Crystal record: Ba4SbTe2Cl (I4/mmm)

The starting structure is a calculated one from the Alexandria database (agm004834254).

Method
HSE06: hybrid DFT (our DFT code), gave the structure
r2SCAN: meta-GGA DFT (our DFT code), relaxed for itself
PET-MAD-S 1.6: machine-learned potential, relaxed for itself

Computing times, on virtual CPUs of a shared AMD EPYC server
Method | k-points | One run
HSE06 (our DFT code) | 5×5×5 | 40 s on 6 CPUs
HSE06 (VASP) | 3×3×3 | not given
r2SCAN (our DFT code) | 5×5×5 | 53 s on 1 CPU
r2SCAN+D4 (VASP) | 5×5×5 | not given
mBEEF (VASP) | 5×5×5 | not given
HISS+SOC (our DFT code) | 3×3×3 | 72 s on 6 CPUs
PET-MAD-S 1.6 | n/a | under 1 s on 1 CPU
One run is the wall time to compute the 8-atom cell from scratch, at fixed geometry with those k-points, plus any analysis of its bands, orbitals and charges, which differs between methods. Semilocal runs correct the energies, forces and stresses of HSE06 (VASP) for a coarse k-mesh, and a single run's time leaves them out.

Spin-orbit coupling is left out of the properties listed below, though the crystal holds Sb and Te.

Properties
Property | Method and value
Band gap (eV) | HSE06 gives 1.22, r2SCAN gives 0.91
Formation energy (eV/atom) | HSE06 gives −1.926, r2SCAN gives −2.013, PET-MAD-S 1.6 gives −2.058
Volume per atom (Å³) | HSE06 gives 42.42, r2SCAN gives 42.58, PET-MAD-S 1.6 gives 42.37
Bulk modulus (GPa) | PET-MAD-S 1.6 gives 28

In HSE06 the gap is nearly direct; the conduction edge is mainly Ba d. PBEsol in our DFT code disagrees on the band gap, giving 0.45 eV. All-electron LDA in the program FLEUR disagrees on the band gap, giving 0.57 eV.

Stability
At 0 K, PBEsol in our DFT code finds no imaginary vibration at the zone centre.

Structure
The crystal is tetragonal (I4/mmm). Its primitive cell in JSON:
{"lattice_angstrom": [[-3.4783, 3.4783, 7.0132], [3.4783, -3.4783, 7.0132], [3.4783, 3.4783, -7.0132]], "species": ["Cl", "Sb", "Te", "Te", "Ba", "Ba", "Ba", "Ba"], "fractional": [[0.5, 0.5, 0.0], [0.0, 0.0, 0.0], [0.75, 0.25, 0.5], [0.25, 0.75, 0.5], [0.5, 0.0, 0.5], [0.0, 0.5, 0.5], [0.2424, 0.2424, 0.0], [0.7576, 0.7576, 0.0]]}